Relaxed structures: Ga6P3Sb2As

In Ga6P3Sb2As, one Ga atom in 18 (site 1 of 3) was replaced by Cd or In. All runs used one cell of 36 atoms, in which the atoms and the lattice relaxed.

Ga6P3Sb2As (P1), relaxed in r2SCAN:
36
Lattice="-8.0705 -4.034 0.0004 -0.0011 -8.0663 5.7252 -4.0357 8.0684 5.7289" pbc="T T T"
Ga -7.985 -2.013 1.52
Ga -4.137 -1.999 1.514
Ga -8.055 -6.071 1.605
P -4.017 -4.012 2.83
P -8.052 0.022 2.832
P -0.023 -4.052 2.895
P -8.066 -4.039 2.864
P -4.058 -0.019 2.897
Ga -6.033 -4.048 4.122
Ga -10.068 -0.014 4.123
Ga -6.058 -8.152 4.207
Ga -2.036 -3.931 4.213
Ga -2.023 -0.084 4.208
Ga -6.071 0.102 4.214
Ga -6.058 3.949 4.209
As -6.058 -10.079 5.726
Sb -6.067 -6.067 5.737
Sb -2.001 -6.036 5.715
Sb -10.102 -2.034 5.739
Sb -6.036 -2.002 5.716
As -2.023 -2.012 5.727
Sb -10.071 2.031 5.718
As -6.058 2.022 5.728
Sb -6.067 6.034 5.74
Ga -8.173 -6.032 7.24
Ga -3.951 -2.011 7.246
Ga -7.986 2.022 7.247
Ga -4.137 2.036 7.241
Ga -4.021 -6.07 7.332
Ga -8.056 -2.036 7.333
P -8.094 -4.051 8.623
P -4.031 -4.038 8.59
P -8.066 -0.004 8.591
P -4.018 0.023 8.558
Ga -6.034 -0.013 9.849
Ga -10.107 -3.93 9.94

Ga6P3Sb2As (P1), relaxed in PBE:
36
Lattice="-8.1621 -4.0788 0.0007 -0.0004 -8.1579 5.791 -4.083 8.1606 5.7949" pbc="T T T"
Ga -8.08 -2.035 1.538
Ga -4.181 -2.022 1.533
Ga -8.147 -6.139 1.627
P -8.157 -4.084 2.897
P -4.062 -4.057 2.863
P -0.022 -4.099 2.929
P -8.144 0.022 2.864
P -4.103 -0.019 2.93
Ga -6.101 -4.093 4.166
Ga -10.183 -0.013 4.168
Ga -6.126 -8.24 4.255
Ga -2.058 -3.978 4.259
Ga -2.046 -0.082 4.256
Ga -6.14 0.102 4.261
Ga -6.127 3.998 4.258
As -6.126 -10.193 5.792
Sb -6.134 -6.133 5.804
Sb -2.026 -6.106 5.78
Sb -10.215 -2.053 5.806
Sb -6.108 -2.026 5.782
As -2.046 -2.034 5.793
As -6.127 2.046 5.794
Sb -10.189 2.054 5.783
Sb -6.135 6.106 5.806
Ga -8.263 -6.1 7.325
Ga -4 -2.034 7.33
Ga -8.081 2.046 7.331
Ga -4.183 2.059 7.326
Ga -4.066 -6.139 7.419
Ga -8.148 -2.059 7.421
P -8.185 -4.097 8.723
P -4.077 -4.083 8.689
P -8.159 -0.003 8.69
P -4.064 0.023 8.656
Ga -6.103 -0.012 9.96
Ga -10.222 -3.976 10.053

Cd substituting for Ga (site 1 of 3) in Ga6P3Sb2As (P1), 1 in 18, relaxed in r2SCAN:
36
Lattice="-8.1155 -4.0495 0.0053 -0.0198 -8.0668 5.7373 -4.0486 8.0733 5.76" pbc="T T T"
Ga -8.07 -2.035 1.535
Ga -4.125 -2.004 1.501
Ga -8.134 -6.087 1.597
P -8.277 -4.067 2.817
P -3.891 -4.017 2.762
P -8.097 -8.097 2.91
P -8.131 -0.014 2.882
P -4.117 -0.041 2.915
Cd -6.061 -4.053 4.024
Ga -2.003 -3.917 4.193
Ga -2.086 -0.094 4.213
Ga -10.142 -0.03 4.178
Ga -6.12 0.075 4.246
Ga -6.095 3.94 4.212
Ga -6.081 -8.152 4.259
Sb -2.053 -6.016 5.715
As -2.047 -2.019 5.75
As -6.063 2.014 5.732
Sb -6.089 6.039 5.718
As -6.117 -10.107 5.774
Sb -6.132 -6.099 5.824
Sb -10.147 -2.064 5.775
Sb -6.081 -1.988 5.805
Sb -10.115 2.026 5.778
Ga -8.242 -6.066 7.295
Ga -3.979 -1.994 7.288
Ga -7.98 2.025 7.267
Ga -4.142 2.046 7.273
Ga -4.064 -6.078 7.373
Ga -8.102 -2.021 7.396
P -4.069 -4.036 8.628
P -4.021 0.043 8.603
P -8.162 -4.063 8.661
P -8.111 0.015 8.651
Ga -6.052 0.009 9.873
Ga -10.166 -3.939 9.999

Cd substituting for Ga (site 1 of 3) in Ga6P3Sb2As (P1), 1 in 18, relaxed in PBE:
36
Lattice="-8.2046 -4.0938 0.0049 -0.019 -8.1566 5.8034 -4.0946 8.1652 5.8288" pbc="T T T"
Ga -4.169 -2.024 1.52
Ga -8.224 -6.154 1.617
Ga -8.164 -2.056 1.553
P -3.939 -4.061 2.796
P -8.186 -8.185 2.942
P -8.36 -4.112 2.852
P -8.219 -0.013 2.917
P -4.161 -0.041 2.95
Cd -6.126 -4.099 4.062
Ga -2.025 -3.962 4.238
Ga -10.254 -0.028 4.225
Ga -6.149 -8.235 4.31
Ga -2.107 -0.093 4.261
Ga -6.187 0.07 4.298
Ga -6.164 3.987 4.262
As -6.185 -10.216 5.84
Sb -2.079 -6.084 5.78
Sb -10.255 -2.085 5.843
As -2.068 -2.042 5.817
Sb -10.23 2.05 5.845
As -6.129 2.036 5.8
Sb -6.157 6.11 5.786
Sb -6.197 -6.156 5.89
Sb -6.151 -2.023 5.869
Ga -8.328 -6.132 7.383
Ga -4.028 -2.013 7.373
Ga -8.071 2.051 7.353
Ga -4.184 2.071 7.361
Ga -4.109 -6.144 7.464
Ga -8.189 -2.039 7.487
P -4.114 -4.079 8.729
P -4.066 0.045 8.703
P -8.251 -4.106 8.763
P -8.202 0.02 8.752
Ga -6.121 0.012 9.987
Ga -10.279 -3.981 10.114

In substituting for Ga (site 1 of 3) in Ga6P3Sb2As (P1), 1 in 18, relaxed in r2SCAN:
36
Lattice="-8.1113 -4.0506 0.0024 -0.0045 -8.0956 5.7498 -4.0542 8.095 5.752" pbc="T T T"
Ga -8.062 -2.01 1.505
Ga -4.135 -1.994 1.487
Ga -8.118 -6.107 1.588
P -8.235 -4.059 2.807
P -3.915 -4.02 2.76
P -8.105 -8.114 2.907
P -8.119 0.005 2.865
P -4.091 -0.036 2.916
In -6.061 -4.066 4.134
Ga -6.08 -8.201 4.24
Ga -2.007 -3.937 4.212
Ga -2.072 -0.097 4.231
Ga -10.132 -0.027 4.163
Ga -6.111 0.115 4.225
Ga -6.094 3.966 4.212
Sb -2.036 -6.042 5.717
As -6.067 2.038 5.733
Sb -6.093 6.063 5.721
As -6.098 -10.136 5.763
Sb -10.148 -2.057 5.768
As -2.034 -2.027 5.752
Sb -6.069 -1.916 5.826
Sb -10.118 2.032 5.754
Sb -6.108 -6.184 5.854
Ga -8.242 -6.073 7.3
Ga -3.952 -2.011 7.298
Ga -7.997 2.016 7.25
Ga -4.144 2.042 7.269
Ga -4.027 -6.105 7.388
Ga -8.116 -2.034 7.393
P -4.052 -4.056 8.631
P -8.107 0.007 8.642
P -4.019 0.034 8.602
P -8.145 -4.072 8.663
Ga -6.05 -0.001 9.876
Ga -10.154 -3.956 9.997

In substituting for Ga (site 1 of 3) in Ga6P3Sb2As (P1), 1 in 18, relaxed in PBE:
36
Lattice="-8.2016 -4.0948 0.0029 -0.0027 -8.1882 5.8158 -4.102 8.1882 5.8177" pbc="T T T"
Ga -8.155 -2.033 1.523
Ga -4.18 -2.017 1.507
Ga -8.207 -6.175 1.61
P -8.323 -4.104 2.841
P -3.962 -4.067 2.794
P -8.195 -8.206 2.94
P -8.209 0.007 2.897
P -4.136 -0.036 2.949
In -6.128 -4.109 4.182
Ga -10.245 -0.024 4.208
Ga -6.147 -8.289 4.287
Ga -2.03 -3.985 4.259
Ga -2.094 -0.094 4.277
Ga -6.18 0.117 4.271
Ga -6.163 4.016 4.261
As -6.165 -10.249 5.83
Sb -2.06 -6.113 5.783
Sb -10.26 -2.076 5.834
As -2.056 -2.05 5.818
Sb -10.235 2.056 5.819
As -6.137 2.062 5.8
Sb -6.161 6.135 5.788
Sb -6.174 -6.249 5.92
Sb -6.139 -1.937 5.891
Ga -8.092 2.041 7.335
Ga -8.331 -6.141 7.386
Ga -4 -2.034 7.382
Ga -4.188 2.064 7.353
Ga -4.072 -6.174 7.475
Ga -8.207 -2.056 7.481
P -4.097 -4.102 8.731
P -8.199 0.008 8.74
P -4.064 0.033 8.7
P -8.235 -4.117 8.763
Ga -6.119 0 9.987
Ga -10.268 -4 10.11
